Hexagonal Ti3Al3C5 from first principles

Ti3Al3C5 was derived from Hf3Al3C5 (P63/mmc) by replacing Hf by Ti.

We optimised the atoms and lattice with plane-wave r2SCAN in VASP, keeping the symmetry. For comparison we relaxed it with PBEsol (GPAW) and the machine-learned potential SevenNet-0.

Computing times, on virtual CPUs of a shared server
Method | k-points | One run
r2SCAN (VASP) | 11×11×1 | not given
PBEsol (GPAW) | 11×11×1 | 2.9 min on 4 CPUs
SevenNet-0 | n/a | under 1 s on 1 CPU
One run is the wall time to compute the 22-atom cell from scratch, at fixed geometry with those k-points, plus any analysis of its bands, orbitals and charges, which differs between methods.

The density of states is a broadened average over interpolated bands, and can be 20% or more from the value at the Fermi level itself. The formation energy's elemental references include diamond-cubic C.

The crystal is hexagonal (P63/mmc). Its primitive cell in extended XYZ format, in Å:
22
Lattice="3.2125 0 0 -1.6062 2.7821 0 0 0 26.206" pbc="T T T"
C 1.606 0.927 14.35
C 0 0 9.298
C 0 0 22.401
C 0 1.855 11.856
C 0 1.855 1.247
C 1.606 0.927 24.959
C 0 0 3.805
C 0 0 16.908
C 0 1.855 6.552
C 1.606 0.927 19.655
Al 0 1.855 8.586
Al 1.606 0.927 21.689
Al 0 0 6.552
Al 1.606 0.927 17.62
Al 0 1.855 4.517
Al 0 0 19.655
Ti 1.606 0.927 2.373
Ti 1.606 0.927 10.73
Ti 0 1.855 15.476
Ti 0 1.855 23.833
Ti 0 0 13.103
Ti 0 0 0

Formation energy (eV/atom): r2SCAN gives −0.662, PBEsol gives −0.492, SevenNet-0 gives −0.576
Volume per atom (Å³): r2SCAN gives 10.65, PBEsol gives 10.55, SevenNet-0 gives 10.83
Bulk modulus (GPa): SevenNet-0 gives 199
Density of states within 0.4 eV of E_F (states/eV per atom): r2SCAN gives 0.12, PBEsol gives 0.13

It has no band gap in r2SCAN, and the states at the Fermi level are mainly Ti d.

At 0 K, SevenNet-0 finds no imaginary vibration at the zone centre.